Relaxed structures: Ag2GaAlO4

In Ag2GaAlO4, every Al atom was replaced by In or Tl. Each began in the structure of Ag2GaAlO4, and the atoms and the lattice relaxed within its symmetry.

Ag2GaAlO4 (P-3m1), relaxed in r2SCAN (VASP):
{"group": "P-3m1", "cell": {"a": 2.935, "c": 12.349}, "sites": [["Ag", "2d", "1/3", "2/3", 0.2532], ["Al", "1b", 0, 0, 0.5], ["Ga", "1a", 0, 0, 0], ["O", "2d", "1/3", "2/3", 0.0831], ["O", "2d", "1/3", "2/3", 0.4239]]}

Ag2GaTlO4 (P-3m1), relaxed in PBEsol (VASP):
{"group": "P-3m1", "cell": {"a": 3.174, "c": 12.69}, "sites": [["Ag", "2d", "1/3", "2/3", 0.2375], ["Ga", "1a", 0, 0, 0], ["O", "2d", "1/3", "2/3", 0.0742], ["O", "2d", "1/3", "2/3", 0.3989], ["Tl", "1b", 0, 0, 0.5]]}
